Relaxed structures: PtNiZn2

The outermost plane of Ni on both faces of a (110) film of PtNiZn2 was replaced by Co, Cu or Pd. The film has 16 atoms in its cell. They relaxed, at the in-plane lattice that an earlier step gave it.

A (110) film of PtNiZn2, about 9 Å thick ({101} on the underlying tetragonal axes), relaxed in PBEsol:
16
Lattice="5.4887 0 0 0 4.3537 0 0 0 19.4184" pbc="T T F"
Zn 1.32 0.582 6.355
Zn 4.168 0.582 6.355
Pt 2.744 2.779 6.614
Ni 0 2.753 6.681
Ni 0 0.843 8.528
Pt 2.744 0.82 8.59
Zn 1.282 3.034 8.728
Zn 4.207 3.034 8.728
Zn 1.282 1.181 10.69
Zn 4.207 1.181 10.69
Pt 2.744 3.395 10.829
Ni 0 3.372 10.891
Ni 0 1.462 12.737
Pt 2.744 1.436 12.804
Zn 1.32 3.633 13.064
Zn 4.168 3.633 13.064

A (110) film of PtNiZn2, about 9 Å thick ({101} on the underlying tetragonal axes), with Co for the outermost Ni, spin-polarized, relaxed in PBEsol:
16
Lattice="5.4887 0 0 0 4.3537 0 0 0 19.709" pbc="T T F"
Zn 1.323 0.458 6.494
Zn 4.166 0.458 6.494
Pt 2.744 2.671 6.731
Co 0 2.599 6.816
Pt 2.744 0.814 8.745
Ni 0 0.856 8.668
Zn 1.283 3.038 8.863
Zn 4.206 3.038 8.863
Zn 1.283 1.177 10.846
Zn 4.206 1.177 10.846
Ni 0 3.359 11.041
Pt 2.744 3.401 10.964
Co 0 1.616 12.893
Pt 2.744 1.545 12.978
Zn 1.323 3.757 13.215
Zn 4.166 3.757 13.215

A (110) film of PtNiZn2, about 9 Å thick ({101} on the underlying tetragonal axes), with Cu for the outermost Ni, relaxed in PBEsol:
16
Lattice="5.4887 0 0 0 4.3537 0 0 0 19.709" pbc="T T F"
Zn 1.352 0.61 6.481
Zn 4.137 0.61 6.481
Cu 0 2.779 6.736
Pt 2.744 2.809 6.76
Pt 2.744 0.828 8.73
Ni 0 0.853 8.664
Zn 1.279 3.041 8.882
Zn 4.21 3.041 8.882
Zn 1.279 1.174 10.827
Zn 4.21 1.174 10.827
Ni 0 3.362 11.045
Pt 2.744 3.387 10.979
Pt 2.744 1.406 12.949
Cu 0 1.436 12.973
Zn 1.352 3.605 13.228
Zn 4.137 3.605 13.228

A (110) film of PtNiZn2, about 9 Å thick ({101} on the underlying tetragonal axes), with Pd for the outermost Ni, relaxed in PBEsol:
16
Lattice="5.4887 0 0 0 4.3537 0 0 0 19.709" pbc="T T F"
Zn 1.372 0.69 6.426
Zn 4.116 0.69 6.426
Pd 0 2.868 6.715
Pt 2.744 2.874 6.771
Ni 0 0.837 8.646
Pt 2.744 0.832 8.704
Zn 1.287 3.042 8.908
Zn 4.202 3.042 8.908
Zn 1.287 1.173 10.801
Zn 4.202 1.173 10.801
Pt 2.744 3.383 11.005
Ni 0 3.378 11.063
Pt 2.744 1.341 12.938
Pd 0 1.347 12.994
Zn 1.372 3.526 13.283
Zn 4.116 3.526 13.283
